Relaxed structures: Pb4S3Se

In Pb4S3Se, every Pb atom was replaced by Zn, Ge or Sn. Each began in the structure of Pb4S3Se, and the atoms and the lattice relaxed within its symmetry.

Zn4S3Se (Imm2), unstable to distortion according to a learned potential, relaxed in rev-vdW-DF2 (VASP):
{"group": "Imm2", "cell": {"a": 3.532, "b": 7.102, "c": 12.377}, "sites": [["S", "2b", 0, 0.5, 0.3605], ["S", "4d", 0, 0.2506, 0.6353], ["Se", "2a", 0, 0, 0.3767], ["Zn", "2a", 0, 0, 0.1689], ["Zn", "2b", 0, 0.5, 0.1633], ["Zn", "4d", 0, 0.2423, 0.83]]}

Sn4S3Se (Imm2), relaxed in rev-vdW-DF2 (VASP):
{"group": "Imm2", "cell": {"a": 4.133, "b": 8.289, "c": 11.574}, "sites": [["S", "2b", 0, 0.5, 0.6513], ["S", "4d", 0, 0.2502, 0.3517], ["Se", "2a", 0, 0, 0.6392], ["Sn", "2a", 0, 0, 0.8755], ["Sn", "2b", 0, 0.5, 0.8768], ["Sn", "4d", 0, 0.241, 0.1269]]}

Sn4S3Se (Imm2), held on the lattice of Pb4S3Se, relaxed in rev-vdW-DF2 (VASP):
{"group": "Imm2", "cell": {"a": 4.173, "b": 8.671, "c": 11.792}, "sites": [["S", "2b", 0, 0.5, 0.6515], ["S", "4d", 0, 0.25, 0.3516], ["Se", "2a", 0, 0, 0.6393], ["Sn", "2a", 0, 0, 0.8702], ["Sn", "2b", 0, 0.5, 0.8716], ["Sn", "4d", 0, 0.2413, 0.132]]}
